Crystal record: Ca2FeAgO6 (R-3)

This crystal was modelled from Sr2FeAuO6 (R-3) by replacing Au by Ag, then replacing Sr by Ca.

How was it computed?
Our DFT code relaxed the cell in PBEsol, with our DFT code's soft PAW datasets, plane waves to 420 eV, Gaussian smearing of 0.1 eV. That geometry also served for the hybrid HSE06 (VASP). A copy was also relaxed with the machine-learned potential CHGNet 0.3.0.

Computing times, on virtual CPUs of a shared AMD EPYC server
Method | k-points | One run
PBEsol (our DFT code) | 7×7×7 | 52 s on 1 CPU
r2SCAN (our DFT code) | 7×7×7 | 54 s on 1 CPU
MS-PBEl (VASP) | 7×7×7 | not given
HSE06 (VASP) | 6×6×6 | not given
CHGNet 0.3.0 | n/a | under 1 s on 1 CPU
PBEsol+DMFT (w2dynamics) | 8×8×8 | not given
One run is the wall time to compute the 10-atom cell from scratch, at fixed geometry with those k-points, plus any analysis of its bands, orbitals and charges, which differs between methods. HSE06 (VASP) takes its exact exchange from every second k-point along each axis. DMFT's k-points and times are for primitive cells, which can have fewer atoms, and one run covers its bands and all the iterations of its loop.

PBEsol: This metal's shear constants change too much with the k-mesh or smearing to give. HSE06 tends to make a metal's bands too wide and its moments too large, so a GGA is often nearer to measurement. The density of states is a broadened average over interpolated bands, and can be 20% or more from the value at the Fermi level itself. Bulk Ca2FeAgO6 was computed with parallel spins. At its relaxed geometry under PBEsol, the lower of two antiparallel starts ends within 15 meV per magnetic atom, so the true order is left open.

Where are the atoms?
The crystal is trigonal, R-3 (No. 148, hexagonal axes), with a = 5.521 Å, c = 12.780 Å. Its sites are O 18f (0.0636, 0.3023, 0.0823); Fe 3a (0, 0, 0); Ca 6c (0, 0, 0.2416); Ag 3b (0, 0, 1/2).

What does the calculation predict?
Formation energy (eV/atom): PBEsol gives −1.638
Spin moment per atom (μB): PBEsol gives 0.33, HSE06 gives 0.42
Volume per atom (Å³): PBEsol gives 11.25, CHGNet 0.3.0 gives 11.99
Density of states at E_F (states/eV per atom): PBEsol gives 0.42, HSE06 gives 0.15

It has no band gap in PBEsol, and the states at the Fermi level are mainly O p and Ag d. It has none in HSE06 either. The hybrid HISS in our DFT code has no result, as its electronic state failed the program's own checks. The hybrid HSE06 in our DFT code has no result, as its electronic state failed the program's own checks. Dynamical mean-field theory (PBEsol+DMFT in w2dynamics; U = 7.2 eV and J = 0.82 eV on Fe d; a static U of 8 eV on O p) describes the paramagnet at 600 K. Such results depend on U and J, and some true Mott insulators stay metals. The paramagnet is a metal whose carriers scatter off the localised d electrons of Fe, so no mass enhancement is given. It has unscreened d moments of up to 3.1 μB.

What is known of its stability?
At 0 K, PBEsol finds it unstable against strain.